Relaxed structures: InAg3

Films of InAg3 with (100) faces were cut to different thicknesses. Each has the bulk's composition, and bare surfaces. The in-plane lattice was held at the bulk's, and all atoms relaxed.

The (100) surface of InAg3 (I4/mmm), 4.2 Å film, relaxed in PBE (Quantum ESPRESSO):
8
Lattice="8.4996 0 0 0 4.2276 0 0 0 15.1065" pbc="T T F"
In 6.375 0 6.294
Ag 0.156 2.114 6.566
Ag 4.093 2.114 6.566
Ag 2.125 0 6.653
Ag 4.406 0 8.541
Ag 8.343 0 8.541
Ag 6.375 2.114 8.454
In 2.125 2.114 8.812

The (100) surface of InAg3 (I4/mmm), 6.3 Å film, relaxed in PBE (Quantum ESPRESSO):
12
Lattice="8.4996 0 0 0 4.2276 0 0 0 17.2131" pbc="T T F"
In 6.375 0 6.314
Ag 2.125 0 6.609
Ag 0.011 2.114 6.572
Ag 4.239 2.114 6.572
Ag 4.366 0 8.607
Ag 8.384 0 8.607
In 2.125 2.114 8.607
Ag 6.375 2.114 8.607
Ag 2.125 0 10.605
Ag 0.011 2.114 10.642
Ag 4.239 2.114 10.642
In 6.375 0 10.899

The (100) surface of InAg3 (I4/mmm), 8.4 Å film, relaxed in PBE (Quantum ESPRESSO):
16
Lattice="8.4996 0 0 0 4.2276 0 0 0 19.3196" pbc="T T F"
In 6.375 0 6.3
Ag 2.125 0 6.582
Ag 4.288 2.114 6.579
Ag 8.462 2.114 6.579
Ag 4.307 0 8.601
Ag 8.443 0 8.601
In 2.125 2.114 8.567
Ag 6.375 2.114 8.656
Ag 2.125 0 10.664
Ag 0.057 2.114 10.719
Ag 4.193 2.114 10.719
In 6.375 0 10.753
Ag 0.038 0 12.741
Ag 4.212 0 12.741
Ag 6.375 2.114 12.738
In 2.125 2.114 13.019
